Relaxed structures: PbSnSTe

Biaxial strain was applied to PbSnSTe in the (11-20) plane. Positive strain is tensile. The atoms and the rest of the lattice relaxed, so that the only stress is the imposed one.

PbSnSTe (R3m), relaxed in PBE (GPAW):
{"group": "R3m", "cell": {"a": 4.379, "c": 21.576}, "sites": [["Pb", "3a", 0, 0, 0.4881], ["S", "3a", 0, 0, 0.751], ["Sn", "3a", 0, 0, 0.0057], ["Te", "3a", 0, 0, 0.2552]]}

PbSnSTe (R3m), relaxed in revPBE (SIESTA):
{"group": "R3m", "cell": {"a": 4.446, "c": 22.038}, "sites": [["Pb", "3a", 0, 0, 0.5129], ["S", "3a", 0, 0, 0.2478], ["Sn", "3a", 0, 0, 0.9953], ["Te", "3a", 0, 0, 0.744]]}

PbSnSTe (R3m), -1.2% biaxial strain in the (11-20) plane, relaxed in PBE (GPAW) (doubtful):
{"group": "Cm", "cell": {"a": 7.494, "b": 4.42, "c": 7.531, "beta": 109.37}, "sites": [["Pb", "2a", 0.4863, 0, 0.4713], ["S", "2a", 0.2571, 0.5, 0.2447], ["Sn", "2a", 0.4983, 0.5, 0.0238], ["Te", "2a", 0.2584, 0, 0.7602]]}

PbSnSTe (R3m), -1.2% biaxial strain in the (11-20) plane, relaxed in revPBE (SIESTA):
{"group": "Cm", "cell": {"a": 7.607, "b": 4.48, "c": 7.69, "beta": 109.25}, "sites": [["Pb", "2a", 0.4863, 0, 0.4659], ["S", "2a", 0.2557, 0.5, 0.2513], ["Sn", "2a", 0.0002, 0, 0.0183], ["Te", "2a", 0.2579, 0, 0.7644]]}

PbSnSTe (R3m), +1.2% biaxial strain in the (11-20) plane, relaxed in PBE (GPAW):
{"group": "Cm", "cell": {"a": 7.676, "b": 4.342, "c": 7.714, "beta": 109.37}, "sites": [["Pb", "2a", 0.4903, 0, 0.4616], ["S", "2a", 0.2456, 0.5, 0.2565], ["Sn", "2a", 0.0116, 0, 0.0143], ["Te", "2a", 0.2524, 0, 0.7676]]}

PbSnSTe (R3m), +1.2% biaxial strain in the (11-20) plane, relaxed in revPBE (SIESTA):
{"group": "Cm", "cell": {"a": 7.792, "b": 4.416, "c": 7.877, "beta": 109.25}, "sites": [["Pb", "2a", 0.4871, 0, 0.4577], ["S", "2a", 0.2502, 0.5, 0.2608], ["Sn", "2a", 0.0074, 0, 0.0104], ["Te", "2a", 0.2553, 0, 0.771]]}

PbSnSTe (R3m), +2.4% biaxial strain in the (11-20) plane, relaxed in PBE (GPAW):
{"group": "Cm", "cell": {"a": 7.767, "b": 4.31, "c": 7.806, "beta": 109.37}, "sites": [["Pb", "2a", 0.4897, 0, 0.4587], ["S", "2a", 0.2447, 0.5, 0.2605], ["Sn", "2a", 0.0132, 0, 0.0109], ["Te", "2a", 0.2523, 0, 0.77]]}

PbSnSTe (R3m), +2.4% biaxial strain in the (11-20) plane, relaxed in revPBE (SIESTA):
{"group": "Cm", "cell": {"a": 7.884, "b": 4.386, "c": 7.97, "beta": 109.25}, "sites": [["Pb", "2a", 0.4869, 0, 0.4548], ["S", "2a", 0.2488, 0.5, 0.2643], ["Sn", "2a", 0.0095, 0, 0.0074], ["Te", "2a", 0.2548, 0, 0.7735]]}

PbSnSTe (R3m), +2.4% biaxial strain in the (11-20) plane, other dimensions held, relaxed in PBE (GPAW):
{"group": "Cm", "cell": {"a": 7.767, "b": 4.379, "c": 7.806, "beta": 109.37}, "sites": [["Pb", "2a", 0.4867, 0, 0.4557], ["S", "2a", 0.2498, 0.5, 0.2638], ["Sn", "2a", 0.0084, 0, 0.0083], ["Te", "2a", 0.2552, 0, 0.7722]]}

PbSnSTe (R3m), +2.4% biaxial strain in the (11-20) plane, other dimensions held, relaxed in revPBE (SIESTA):
{"group": "Cm", "cell": {"a": 7.884, "b": 4.445, "c": 7.97, "beta": 109.25}, "sites": [["Pb", "2a", 0.4853, 0, 0.453], ["S", "2a", 0.2519, 0.5, 0.2661], ["Sn", "2a", 0.0062, 0, 0.0062], ["Te", "2a", 0.2566, 0, 0.7748]]}
